Trigonal Ag2Cr3BiO8 from first principles

The starting structure is that of Li2Cr3SbO8 (R-3m), with Li replaced by Ag, and Sb replaced by Bi.

Method
VASP relaxed the atoms and the lattice in PBE+U, with PBE PAW potentials (O, Cr_pv, Ag, Bi), a 520 eV cutoff, Gaussian smearing of 0.05 eV, U = 3.7 eV on Cr d and 5×5×5 k-points along the computed cell's own vectors. r2SCAN was run once at that geometry, with no U, from the same starting spins. Its potential for Cr has the 3p shell in the core. The spins are collinear and spin–orbit coupling is left out, so no moment has an orbital part. An atom's moment is the part within a sphere round it, so the atoms' moments needn't add up to the cell's. In a test, such moments on V to Ni lay typically 0.2 to 0.4 μB from measured ordered moments. In a test, a search of spin orders like the one below ended with antiparallel spins for three in four known antiferromagnets, and with parallel ones for seven in eight ferromagnets.

Computing times, on virtual CPUs of a shared server
Method | k-points | Work | Runs | Total CPU time
PBE+U (VASP) | 5×5×5 | 1 cell of 14 atoms, relaxed | 10 | 3.3 h
r2SCAN (VASP) | 5×5×5 | 1 cell of 14 atoms, fixed geometry | 1 | 23 min
A total includes any relaxation, mostly from another method's geometry, and further runs for band edges, spin states, other properties or references, whose cells and meshes can differ.

In a metal, r2SCAN tends to overstate moments. The PBE+U formation energy is against the pure elements, each relaxed by the same method but with no U on Cr. It includes the fitted corrections of Wang et al. (2021) that the Materials Project uses: −0.687 eV for each O and −1.999 eV for each Cr. In a test on known compounds, such values lay typically 0.05 eV per atom from measured enthalpies, and over 0.18 in one case of ten. It doesn't show whether the crystal is stable against other compounds.

Structure
The crystal is trigonal (R-3m). Its 14-atom cell in fractional coordinates:
a, b, c = 6.533, 6.533, 6.533 Å; α, β, γ = 56.32°, 56.32°, 56.32°
O 0.7263 0.7263 0.7263
O 0.2737 0.2737 0.2737
O 0.2999 0.7471 0.7471
O 0.7471 0.2999 0.7471
O 0.7471 0.7471 0.2999
O 0.2529 0.2529 0.7001
O 0.2529 0.7001 0.2529
O 0.7001 0.2529 0.2529
Cr 0.5 0.5 0
Cr 0.5 0 0.5
Cr 0 0.5 0.5
Ag 0.8607 0.8607 0.8607
Ag 0.1393 0.1393 0.1393
Bi 0.5 0.5 0.5

Spin moments in μB, in the same order of atoms:
PBE+U: −0.07 −0.07 −0.12 −0.12 −0.12 −0.12 −0.12 −0.12 2.92 2.92 2.92 −0.12 −0.12 −0.01
r2SCAN: −0.07 −0.07 −0.12 −0.12 −0.12 −0.12 −0.12 −0.12 2.75 2.75 2.75 −0.09 −0.09 −0.01

Results
Net spin moment of the 14-atom cell: PBE+U gives 7.81 μB, r2SCAN gives 7.38 μB
Formation energy: PBE+U gives −1.638 eV/atom
Volume: PBE+U gives 12.89 Å³ per atom

In PBE+U the state given has parallel spins, and no gap or one of under 0.1 eV. Its spins started with sizes of 4 μB on Cr. The crystal was first relaxed from a start with parallel spins, and two other patterns of signs were then tried at that geometry. The first state is the one given. The nearest other had antiparallel spins that cancel, and lay 6 meV per atom of Cr above it. So small a difference leaves the true order open. The relaxation kept the symmetry of the atoms and their starting spins. Any distortions of under 0.02 Å were then averaged out.